Relaxed structures: Sc5InN6

Films of Sc5InN6 with (010) faces were cut to different thicknesses. Each has the bulk's composition, and bare surfaces. The in-plane lattice was held at the bulk's, and all atoms relaxed.

Sc5InN6 (Cmmm), relaxed in PBE (VASP):
{"group": "Cmmm", "cell": {"a": 4.551, "b": 13.673, "c": 4.551}, "sites": [["In", "2b", 0, 0.5, 0], ["N", "2a", 0, 0, 0], ["N", "2c", 0, 0.5, 0.5], ["N", "4i", 0, 0.3275, 0], ["N", "4j", 0, 0.1654, 0.5], ["Sc", "2d", 0, 0, 0.5], ["Sc", "4i", 0, 0.1671, 0], ["Sc", "4j", 0, 0.3331, 0.5]]}

The (010) surface of Sc5InN6 (Cmmm), 6.8 Å film, relaxed in PBE (VASP):
12
Lattice="4.551 0 0 0 4.551 0 0 0 17.7112" pbc="T T F"
N 0 0 6.489
Sc 2.276 0 6.651
Sc 0 2.276 6.651
N 2.276 2.276 6.678
In 0 0 8.856
N 2.276 0 8.856
N 0 2.276 8.856
Sc 2.276 2.276 8.856
N 2.276 2.276 11.033
Sc 2.276 0 11.06
Sc 0 2.276 11.06
N 0 0 11.222

The (010) surface of Sc5InN6 (Cmmm), 13.7 Å film, relaxed in PBE (VASP):
24
Lattice="4.5507 0 0 0 4.5513 0 0 0 24.5372" pbc="T T F"
N 0 0 6.47
Sc 2.275 0 6.647
Sc 0 2.276 6.648
N 2.275 2.276 6.692
In 0 0 8.822
N 0 2.276 8.84
N 2.275 0 8.851
Sc 2.275 2.276 8.86
Sc 2.275 0 11.134
Sc 0 2.276 11.14
N 2.275 2.276 11.123
N 0 0 11.204
N 0 2.276 13.333
Sc 0 0 13.397
N 2.275 0 13.414
Sc 2.275 2.276 13.403
N 0 0 15.697
Sc 2.275 0 15.678
In 0 2.276 15.715
N 2.275 2.276 15.686
N 2.275 0 17.845
Sc 0 0 17.89
Sc 2.275 2.276 17.891
N 0 2.276 18.068

The (010) surface of Sc5InN6 (Cmmm), 20.5 Å film, relaxed in PBE (VASP):
36
Lattice="4.5507 0 0 0 4.5513 0 0 0 31.3632" pbc="T T F"
N 0 0 6.463
Sc 2.275 0 6.64
Sc 0 2.276 6.642
N 2.275 2.276 6.686
In 0 0 8.816
N 2.275 0 8.847
N 0 2.276 8.833
Sc 2.275 2.276 8.853
Sc 2.275 0 11.128
Sc 0 2.276 11.135
N 2.275 2.276 11.118
N 0 0 11.197
N 0 2.276 13.321
Sc 0 0 13.395
N 2.275 0 13.421
Sc 2.275 2.276 13.399
N 0 0 15.682
Sc 2.275 0 15.682
In 0 2.276 15.682
N 2.275 2.276 15.682
N 2.275 0 17.942
Sc 0 0 17.968
N 0 2.276 18.042
Sc 2.275 2.276 17.964
N 0 0 20.166
Sc 2.275 0 20.235
Sc 0 2.276 20.229
N 2.275 2.276 20.245
In 0 0 22.547
N 2.275 0 22.517
N 0 2.276 22.53
Sc 2.275 2.276 22.51
Sc 2.275 0 24.723
Sc 0 2.276 24.722
N 2.275 2.276 24.677
N 0 0 24.9
